Relaxed structures: SrMgCu10

In SrMgCu10, one Cu atom in 40 (site 4 of 5) was replaced by Pd or Ag. All runs used one cell of 48 atoms, in which the atoms and the lattice relaxed.

SrMgCu10 (Pmmm), relaxed in r2SCAN:
{"group": "Pmmm", "cell": {"a": 4.023, "b": 5.007, "c": 8.691}, "sites": [["Cu", "1d", 0.5, 0, 0.5], ["Cu", "1f", 0.5, 0.5, 0], ["Cu", "2q", 0, 0, 0.3468], ["Cu", "2r", 0, 0.5, 0.1889], ["Cu", "4v", 0.5, 0.2543, 0.2605], ["Mg", "1g", 0, 0.5, 0.5], ["Sr", "1a", 0, 0, 0]]}

SrMgCu10 (Pmmm), relaxed in PBEsol:
{"group": "Pmmm", "cell": {"a": 4.006, "b": 4.984, "c": 8.623}, "sites": [["Cu", "1d", 0.5, 0, 0.5], ["Cu", "1f", 0.5, 0.5, 0], ["Cu", "2q", 0, 0, 0.3457], ["Cu", "2r", 0, 0.5, 0.1864], ["Cu", "4v", 0.5, 0.254, 0.2596], ["Mg", "1g", 0, 0.5, 0.5], ["Sr", "1a", 0, 0, 0]]}

Pd substituting for Cu (site 4 of 5) in SrMgCu10 (Pmmm), 1 in 40, relaxed in r2SCAN:
{"group": "Fmm2", "cell": {"a": 10.016, "b": 16.172, "c": 17.387}, "sites": [["Cu", "4a", 0, 0, 0.1541], ["Cu", "4a", 0, 0, 0.3454], ["Cu", "4a", 0, 0, 0.656], ["Cu", "8b", 0.25, 0.25, 0.0765], ["Cu", "8b", 0.25, 0.25, 0.4246], ["Cu", "8c", 0, 0.1248, 0.2499], ["Cu", "8c", 0, 0.1287, 0.7489], ["Cu", "8c", 0, 0.2487, 0.3443], ["Cu", "8c", 0, 0.2494, 0.1547], ["Cu", "8d", 0.2489, 0, 0.4236], ["Cu", "8d", 0.2499, 0, 0.5767], ["Cu", "16e", 0.1228, 0.1251, 0.6201], ["Cu", "16e", 0.1228, 0.1249, 0.3804], ["Cu", "16e", 0.123, 0.1249, 0.1197], ["Cu", "16e", 0.1244, 0.1284, 0.8809], ["Cu", "16e", 0.2492, 0.1246, 0.5004], ["Mg", "4a", 0, 0, 0.5007], ["Mg", "4a", 0, 0, 0.9984], ["Mg", "8c", 0, 0.2497, 0.4998], ["Pd", "4a", 0, 0, 0.842], ["Sr", "8b", 0.25, 0.25, 0.25], ["Sr", "8d", 0.2491, 0, 0.2499]]}

Pd substituting for Cu (site 4 of 5) in SrMgCu10 (Pmmm), 1 in 40, relaxed in PBEsol:
{"group": "Fmm2", "cell": {"a": 9.968, "b": 16.103, "c": 17.254}, "sites": [["Cu", "4a", 0, 0, 0.1554], ["Cu", "4a", 0, 0, 0.3441], ["Cu", "4a", 0, 0, 0.6577], ["Cu", "8b", 0.25, 0.25, 0.077], ["Cu", "8b", 0.25, 0.25, 0.424], ["Cu", "8c", 0, 0.1247, 0.2499], ["Cu", "8c", 0, 0.1287, 0.749], ["Cu", "8c", 0, 0.2487, 0.3431], ["Cu", "8c", 0, 0.2494, 0.1559], ["Cu", "8d", 0.2496, 0, 0.4229], ["Cu", "8d", 0.2498, 0, 0.5772], ["Cu", "16e", 0.1229, 0.1251, 0.6205], ["Cu", "16e", 0.123, 0.1248, 0.3799], ["Cu", "16e", 0.1232, 0.1249, 0.1201], ["Cu", "16e", 0.1245, 0.1283, 0.8804], ["Cu", "16e", 0.2491, 0.1246, 0.5003], ["Mg", "4a", 0, 0, 0.5008], ["Mg", "4a", 0, 0, 0.9985], ["Mg", "8c", 0, 0.2498, 0.4998], ["Pd", "4a", 0, 0, 0.8408], ["Sr", "8b", 0.25, 0.25, 0.2501], ["Sr", "8d", 0.2489, 0, 0.2499]]}

Ag substituting for Cu (site 4 of 5) in SrMgCu10 (Pmmm), 1 in 40, relaxed in r2SCAN:
{"group": "Fmm2", "cell": {"a": 10.043, "b": 16.186, "c": 17.409}, "sites": [["Ag", "4a", 0, 0, 0.8428], ["Cu", "4a", 0, 0, 0.1555], ["Cu", "4a", 0, 0, 0.3455], ["Cu", "4a", 0, 0, 0.6562], ["Cu", "8b", 0.25, 0.25, 0.0764], ["Cu", "8b", 0.25, 0.25, 0.4249], ["Cu", "8c", 0, 0.1249, 0.2498], ["Cu", "8c", 0, 0.1299, 0.7482], ["Cu", "8c", 0, 0.2481, 0.3437], ["Cu", "8c", 0, 0.2491, 0.1543], ["Cu", "8d", 0.2487, 0, 0.5765], ["Cu", "8d", 0.2487, 0, 0.4239], ["Cu", "16e", 0.1227, 0.1252, 0.6198], ["Cu", "16e", 0.1229, 0.1247, 0.3804], ["Cu", "16e", 0.123, 0.1246, 0.1194], ["Cu", "16e", 0.125, 0.1298, 0.8811], ["Cu", "16e", 0.2492, 0.1247, 0.5004], ["Mg", "4a", 0, 0, 0.0031], ["Mg", "4a", 0, 0, 0.5007], ["Mg", "8c", 0, 0.2496, 0.4996], ["Sr", "8b", 0.25, 0.25, 0.2497], ["Sr", "8d", 0.2464, 0, 0.2489]]}

Ag substituting for Cu (site 4 of 5) in SrMgCu10 (Pmmm), 1 in 40, relaxed in PBEsol:
{"group": "Fmm2", "cell": {"a": 9.994, "b": 16.115, "c": 17.273}, "sites": [["Ag", "4a", 0, 0, 0.8417], ["Cu", "4a", 0, 0, 0.1565], ["Cu", "4a", 0, 0, 0.3442], ["Cu", "4a", 0, 0, 0.6577], ["Cu", "8b", 0.25, 0.25, 0.077], ["Cu", "8b", 0.25, 0.25, 0.4243], ["Cu", "8c", 0, 0.1248, 0.2498], ["Cu", "8c", 0, 0.1297, 0.7484], ["Cu", "8c", 0, 0.2482, 0.3426], ["Cu", "8c", 0, 0.2491, 0.1556], ["Cu", "8d", 0.2487, 0, 0.577], ["Cu", "8d", 0.2492, 0, 0.4232], ["Cu", "16e", 0.1228, 0.1252, 0.6203], ["Cu", "16e", 0.1231, 0.1247, 0.3799], ["Cu", "16e", 0.1232, 0.1247, 0.1199], ["Cu", "16e", 0.125, 0.1296, 0.8806], ["Cu", "16e", 0.249, 0.1247, 0.5003], ["Mg", "4a", 0, 0, 0.0027], ["Mg", "4a", 0, 0, 0.5007], ["Mg", "8c", 0, 0.2496, 0.4996], ["Sr", "8b", 0.25, 0.25, 0.2498], ["Sr", "8d", 0.2462, 0, 0.2489]]}
